Monoclinic Mn6In3GaAl2 from first principles

This crystal was modelled from Mn3Ga2Al (Cmmm) by replacing 75% of the Ga by In in an ordered pattern.

How was it computed?
We optimised the atoms and lattice with plane-wave r2SCAN in VASP, keeping the symmetry. For comparison we relaxed it with PBEsol (VASP) and the machine-learned potential MACE-MPA-0.

Computing times, on virtual CPUs of a shared Intel Xeon server
Method | k-points | One run
r2SCAN (VASP) | 6×6×5 | not given
PBEsol (VASP) | 6×6×5 | not given
MACE-MPA-0 | n/a | under 1 s on 1 CPU
PBEsol+DMFT (w2dynamics) | 6×6×6 | 10 min on 16 CPUs
One run is the wall time to compute the 12-atom cell from scratch, at fixed geometry with those k-points, plus any analysis of its bands, orbitals and charges, which differs between methods. DMFT's k-points and times are for primitive cells, which can have fewer atoms, and one run covers its bands and all the iterations of its loop.

r2SCAN tends to overstate a metal's moments. The formation energy's elemental references include antiferromagnetic fcc Mn. The spins were started parallel, and another order may lie lower.

What does the calculation predict?
Method | Formation energy (eV/atom) | Spin moment per atom (μB) | Volume per atom (Å³) | Bulk modulus (GPa)
r2SCAN | −0.088 | 1.75 | 16.27 | n/a
PBEsol | 0.057 | 1.27 | 14.56 | n/a
MACE-MPA-0 | 0.017 | n/a | 15.49 | 94

It has no band gap in r2SCAN, and the states at the Fermi level are mainly Mn d. Dynamical mean-field theory (PBEsol+DMFT in w2dynamics; U = 6 eV and J = 0.76 eV on Mn d) describes the paramagnet at 600 K. Such results depend on U and J. The paramagnet is a bad metal, in which d electrons of Mn scatter too strongly to form quasiparticles, so it has no mass enhancement. It has unscreened d moments of up to 3.3 μB.

What is known of its stability?
At 0 K, MACE-MPA-0 finds no imaginary vibration at the zone centre. Its r2SCAN energy of mixing from Mn3Ga2Al and Mn3In2Al in the Cmmm structure is +22 meV/atom.

Where are the atoms?
data_Mn6In3GaAl2
_symmetry_space_group_name_H-M 'Cm'
_symmetry_Int_Tables_number 8
_cell_length_a 8.144
_cell_length_b 7.831
_cell_length_c 6.449
_cell_angle_alpha 90
_cell_angle_beta 108.29
_cell_angle_gamma 90
loop_
_atom_site_label
_atom_site_fract_x
_atom_site_fract_y
_atom_site_fract_z
Al1 0.9954 0 0.9966
Al2 0.5025 0 0.9944
Mn1 0.2488 0.256 0.9945
Mn2 0.4208 0.2498 0.6805
Mn3 0.0803 0.2526 0.323
In1 0.8303 0 0.3331
In2 0.3334 0 0.3255
In3 0.1694 0 0.675
Ga1 0.6694 0 0.6794